Relaxed structures: Ca9Mg9Pd17AuSi18

A second Au atom was put on Pd sites at different distances from the first, in Au-doped CaMgPd2Si2. All runs used one cell of 54 atoms, in which the atoms and the lattice relaxed.

Ca9Mg9Pd17AuSi18 (R3m), relaxed in r2SCAN:
{"group": "R3m", "cell": {"a": 12.753, "c": 20.951}, "sites": [["Au", "3a", 0, 0, 0.9838], ["Ca", "9b", 0.1081, 0.5541, 0.5549], ["Ca", "9b", 0.1096, 0.5548, 0.8895], ["Ca", "9b", 0.1103, 0.2207, 0.5555], ["Mg", "9b", 0.1096, 0.2192, 0.0554], ["Mg", "9b", 0.1107, 0.2214, 0.7229], ["Mg", "9b", 0.111, 0.222, 0.3893], ["Pd", "3a", 0, 0, 0.33], ["Pd", "3a", 0, 0, 0.6632], ["Pd", "9b", 0.2214, 0.1107, 0.1143], ["Pd", "9b", 0.2219, 0.4437, 0.1145], ["Pd", "9b", 0.2222, 0.4443, 0.448], ["Pd", "18c", 0.0005, 0.3336, 0.9974], ["Si", "3a", 0, 0, 0.1279], ["Si", "3a", 0, 0, 0.4571], ["Si", "3a", 0, 0, 0.7918], ["Si", "9b", 0.2196, 0.4392, 0.6531], ["Si", "9b", 0.222, 0.111, 0.6539], ["Si", "9b", 0.2222, 0.4444, 0.9874], ["Si", "18c", 0.0002, 0.3335, 0.791]]}

Ca9Mg9Pd17AuSi18 (R3m), relaxed in PBEsol:
{"group": "R3m", "cell": {"a": 12.713, "c": 20.642}, "sites": [["Au", "3a", 0, 0, 0.9835], ["Ca", "9b", 0.1078, 0.5539, 0.555], ["Ca", "9b", 0.1096, 0.5548, 0.8894], ["Ca", "9b", 0.1102, 0.2205, 0.5555], ["Mg", "9b", 0.1096, 0.2192, 0.0553], ["Mg", "9b", 0.1107, 0.2213, 0.7229], ["Mg", "9b", 0.111, 0.2219, 0.3893], ["Pd", "3a", 0, 0, 0.3293], ["Pd", "3a", 0, 0, 0.6629], ["Pd", "9b", 0.2215, 0.1108, 0.1147], ["Pd", "9b", 0.2219, 0.4437, 0.1149], ["Pd", "9b", 0.2222, 0.4443, 0.4485], ["Pd", "18c", 0.0005, 0.3337, 0.997], ["Si", "3a", 0, 0, 0.1285], ["Si", "3a", 0, 0, 0.4578], ["Si", "3a", 0, 0, 0.793], ["Si", "9b", 0.2195, 0.4391, 0.6522], ["Si", "9b", 0.2221, 0.111, 0.6532], ["Si", "9b", 0.2222, 0.1111, 0.3199], ["Si", "18c", 0, 0.3332, 0.1251]]}

Ca9Mg9Pd16Au2Si18 (Cm), close pair, relaxed in r2SCAN:
{"group": "Cm", "cell": {"a": 15.795, "b": 12.77, "c": 10.146, "beta": 105.6}, "sites": [["Au", "2a", 0.1513, 0.5, 0.3466], ["Au", "2a", 0.182, 0.5, 0.9867], ["Ca", "2a", 0.0029, 0, 0.3364], ["Ca", "2a", 0.1667, 0.5, 0.6667], ["Ca", "2a", 0.3305, 0, 0.9969], ["Ca", "4b", 0.1667, 0.1645, 0.6667], ["Ca", "4b", 0.3346, 0.3305, 0.9994], ["Ca", "4b", 0.4987, 0.1696, 0.3339], ["Mg", "2a", 0.0016, 0.5, 0.8346], ["Mg", "2a", 0.1667, 0, 0.1667], ["Mg", "2a", 0.3317, 0.5, 0.4987], ["Mg", "4b", 0.1666, 0.3374, 0.1667], ["Mg", "4b", 0.3339, 0.166, 0.5], ["Mg", "4b", 0.4994, 0.334, 0.8333], ["Pd", "2a", 0.0029, 0, 0.6626], ["Pd", "2a", 0.3303, 0, 0.6708], ["Pd", "2a", 0.337, 0, 0.3295], ["Pd", "2a", 0.4964, 0.5, 0.0038], ["Pd", "4b", 0.0032, 0.3337, 0.6635], ["Pd", "4b", 0.1633, 0.1671, 0.3355], ["Pd", "4b", 0.1699, 0.1671, 0.9979], ["Pd", "4b", 0.3302, 0.3337, 0.6697], ["Pd", "4b", 0.3358, 0.3334, 0.3301], ["Pd", "4b", 0.4974, 0.1665, 0.0034], ["Si", "2a", 0.0339, 0.5, 0.1229], ["Si", "2a", 0.1231, 0, 0.8763], ["Si", "2a", 0.2103, 0, 0.457], ["Si", "2a", 0.2994, 0.5, 0.2105], ["Si", "2a", 0.3754, 0.5, 0.7911], ["Si", "2a", 0.4579, 0, 0.5422], ["Si", "4b", 0.0429, 0.1668, 0.1238], ["Si", "4b", 0.1234, 0.3296, 0.8731], ["Si", "4b", 0.2098, 0.3295, 0.4603], ["Si", "4b", 0.2905, 0.1668, 0.2095], ["Si", "4b", 0.3761, 0.1666, 0.7905], ["Si", "4b", 0.4573, 0.3334, 0.5427]]}

Ca9Mg9Pd16Au2Si18 (Cm), close pair, relaxed in PBEsol:
{"group": "Cm", "cell": {"a": 15.599, "b": 12.735, "c": 10.059, "beta": 104.94}, "sites": [["Au", "2a", 0.151, 0.5, 0.3469], ["Au", "2a", 0.1823, 0.5, 0.9864], ["Ca", "2a", 0.0029, 0, 0.3367], ["Ca", "2a", 0.1667, 0.5, 0.6667], ["Ca", "2a", 0.3304, 0, 0.9966], ["Ca", "4b", 0.1667, 0.1641, 0.6667], ["Ca", "4b", 0.3346, 0.3302, 0.9997], ["Ca", "4b", 0.4987, 0.1698, 0.3337], ["Mg", "2a", 0.0017, 0.5, 0.8346], ["Mg", "2a", 0.1666, 0, 0.1666], ["Mg", "2a", 0.3316, 0.5, 0.4987], ["Mg", "4b", 0.1667, 0.3376, 0.1667], ["Mg", "4b", 0.334, 0.1659, 0.5001], ["Mg", "4b", 0.4994, 0.3341, 0.8333], ["Pd", "2a", 0.0032, 0, 0.6623], ["Pd", "2a", 0.3302, 0, 0.671], ["Pd", "2a", 0.3376, 0, 0.3288], ["Pd", "2a", 0.4957, 0.5, 0.0046], ["Pd", "4b", 0.0035, 0.3337, 0.6631], ["Pd", "4b", 0.1633, 0.1671, 0.3354], ["Pd", "4b", 0.17, 0.1671, 0.9978], ["Pd", "4b", 0.3299, 0.3337, 0.6703], ["Pd", "4b", 0.3362, 0.3333, 0.3298], ["Pd", "4b", 0.4972, 0.1667, 0.0035], ["Si", "2a", 0.0331, 0.5, 0.1235], ["Si", "2a", 0.1235, 0, 0.8759], ["Si", "2a", 0.2098, 0, 0.4575], ["Si", "2a", 0.3002, 0.5, 0.2099], ["Si", "2a", 0.3743, 0.5, 0.7923], ["Si", "2a", 0.459, 0, 0.541], ["Si", "4b", 0.042, 0.1668, 0.1247], ["Si", "4b", 0.1243, 0.3294, 0.8721], ["Si", "4b", 0.2091, 0.3294, 0.4613], ["Si", "4b", 0.2913, 0.1668, 0.2087], ["Si", "4b", 0.3754, 0.1666, 0.7912], ["Si", "4b", 0.4579, 0.3334, 0.5421]]}

Ca9Mg9Pd16Au2Si18 (P1), middle pair, relaxed in r2SCAN:
54
Lattice="-0.0007 7.3699 6.9778 -6.3853 3.6893 -6.9818 -6.3862 -3.689 6.9828" pbc="T T T"
Mg -6.376 3.712 -3.481
Pd -10.641 1.236 -2.25
Pd -6.387 1.235 -2.253
Pd -2.128 1.229 -2.252
Pd -8.514 4.924 -2.267
Pd -4.265 4.922 -2.251
Pd -6.392 8.591 -2.253
Si -8.514 2.461 -2.048
Si -4.258 2.461 -2.037
Si -6.388 6.146 -1.979
Ca -10.614 3.685 -0.002
Ca -6.415 3.684 -0.002
Ca -8.514 7.388 0.02
Ca -6.373 11.023 -0.016
Si -2.129 1.17 2.043
Au -4.26 2.465 2.005
Si -10.594 1.198 2.052
Si -6.435 1.198 2.053
Si -8.516 4.912 2.078
Si -4.258 4.971 2.054
Si -6.385 8.6 2.065
Pd -8.515 2.466 2.272
Pd -6.391 6.14 2.27
Mg -8.514 -0.008 3.516
Mg -4.267 0.023 3.502
Mg -10.669 3.67 3.495
Mg -6.361 3.67 3.495
Mg -2.128 3.658 3.486
Mg -8.515 7.369 3.503
Mg -4.259 7.38 3.508
Pd -6.377 1.233 4.732
Pd -8.515 4.908 4.736
Pd -4.251 4.901 4.726
Si -6.385 -1.228 4.946
Si -8.514 2.457 4.932
Si -10.645 6.141 4.925
Si -6.384 6.14 4.923
Si -2.129 6.14 4.931
Si -4.255 2.456 5.003
Ca -8.516 0.031 6.957
Ca -10.63 3.708 6.988
Ca -6.399 3.708 6.989
Ca -4.271 7.333 6.966
Ca -8.514 7.353 6.975
Au -6.385 -1.224 8.987
Si -6.387 1.282 9.037
Si -8.515 4.914 9.044
Si -4.26 4.911 9.049
Pd -10.648 6.137 9.24
Pd -6.381 6.137 9.24
Pd -8.516 2.45 9.259
Pd -4.255 2.451 9.253
Pd -2.13 6.132 9.257
Mg -6.385 3.691 10.491

Ca9Mg9Pd16Au2Si18 (P1), middle pair, relaxed in PBEsol:
54
Lattice="0 7.3501 6.8753 -6.3655 3.6779 -6.8783 -6.3654 -3.6779 6.8783" pbc="T T T"
Mg -6.356 3.702 -3.428
Pd -10.607 1.231 -2.209
Pd -6.367 1.231 -2.208
Pd -2.122 1.225 -2.208
Pd -8.487 4.908 -2.224
Pd -4.25 4.908 -2.211
Pd -6.373 8.567 -2.223
Si -8.487 2.453 -2.003
Si -4.245 2.453 -1.981
Si -6.368 6.128 -1.939
Ca -10.577 3.677 -0.004
Ca -6.397 3.677 -0.004
Ca -8.487 7.368 0.018
Ca -6.349 10.986 -0.014
Si -10.558 1.194 2.006
Si -6.416 1.194 2.006
Si -2.122 1.164 1.993
Au -4.246 2.458 1.968
Si -8.487 4.9 2.025
Si -4.245 4.96 2.004
Si -6.364 8.576 2.025
Pd -8.487 2.46 2.241
Pd -6.371 6.124 2.223
Mg -4.253 0.024 3.45
Mg -2.122 3.645 3.431
Mg -10.636 3.661 3.44
Mg -6.339 3.661 3.44
Mg -8.487 -0.008 3.467
Mg -8.487 7.347 3.451
Mg -4.247 7.359 3.459
Pd -6.359 1.23 4.667
Pd -8.487 4.893 4.662
Pd -4.236 4.889 4.656
Si -6.364 -1.225 4.897
Si -8.487 2.451 4.873
Si -4.241 2.45 4.939
Si -10.61 6.122 4.859
Si -6.364 6.122 4.86
Si -2.122 6.123 4.875
Ca -8.487 0.036 6.853
Ca -10.596 3.701 6.884
Ca -6.379 3.701 6.884
Ca -8.487 7.329 6.872
Ca -4.26 7.309 6.864
Au -6.363 -1.22 8.847
Si -6.364 1.282 8.882
Si -8.487 4.901 8.902
Si -4.245 4.898 8.903
Pd -8.487 2.446 9.123
Pd -4.238 2.446 9.102
Pd -10.613 6.12 9.108
Pd -6.361 6.12 9.108
Pd -2.122 6.114 9.12
Mg -6.362 3.682 10.337

Ca9Mg9Pd16Au2Si18 (C2/m), far pair, relaxed in r2SCAN:
{"group": "C2/m", "cell": {"a": 15.796, "b": 12.769, "c": 10.154, "beta": 105.65}, "sites": [["Au", "4i", 0.1498, 0.5, 0.5169], ["Ca", "2c", 0, 0, 0.5], ["Ca", "4h", 0, 0.3286, 0.5], ["Ca", "4i", 0.1685, 0.5, 0.8384], ["Ca", "8j", 0.1667, 0.1665, 0.8355], ["Mg", "2b", 0, 0.5, 0], ["Mg", "4g", 0, 0.1664, 0], ["Mg", "4i", 0.1689, 0, 0.3358], ["Mg", "8j", 0.1665, 0.3362, 0.3356], ["Pd", "4i", 0.0028, 0, 0.8295], ["Pd", "4i", 0.1701, 0.5, 0.1645], ["Pd", "8j", 0.0026, 0.3329, 0.8306], ["Pd", "8j", 0.164, 0.166, 0.5026], ["Pd", "8j", 0.1697, 0.1668, 0.1639], ["Si", "4i", 0.0385, 0.5, 0.2869], ["Si", "4i", 0.1234, 0, 0.0434], ["Si", "4i", 0.2058, 0, 0.6277], ["Si", "8j", 0.0432, 0.1666, 0.2906], ["Si", "8j", 0.1241, 0.3335, 0.043], ["Si", "8j", 0.2098, 0.3292, 0.6274]]}

Ca9Mg9Pd16Au2Si18 (C2/m), far pair, relaxed in PBEsol:
{"group": "C2/m", "cell": {"a": 15.595, "b": 12.732, "c": 10.066, "beta": 104.98}, "sites": [["Au", "4i", 0.1495, 0.5, 0.5173], ["Ca", "2c", 0, 0, 0.5], ["Ca", "4h", 0, 0.3282, 0.5], ["Ca", "4i", 0.1688, 0.5, 0.839], ["Ca", "8j", 0.1669, 0.1663, 0.8355], ["Mg", "2b", 0, 0.5, 0], ["Mg", "4g", 0, 0.1662, 0], ["Mg", "4i", 0.1689, 0, 0.3357], ["Mg", "8j", 0.1664, 0.3363, 0.3356], ["Pd", "4i", 0.0035, 0, 0.8288], ["Pd", "4i", 0.1703, 0.5, 0.164], ["Pd", "8j", 0.003, 0.3328, 0.8303], ["Pd", "8j", 0.1636, 0.166, 0.5028], ["Pd", "8j", 0.1698, 0.1669, 0.1636], ["Si", "4i", 0.037, 0.5, 0.288], ["Si", "4i", 0.1239, 0, 0.0427], ["Si", "4i", 0.2053, 0, 0.6282], ["Si", "8j", 0.0423, 0.1665, 0.2914], ["Si", "8j", 0.1248, 0.3335, 0.0423], ["Si", "8j", 0.2091, 0.3291, 0.6283]]}
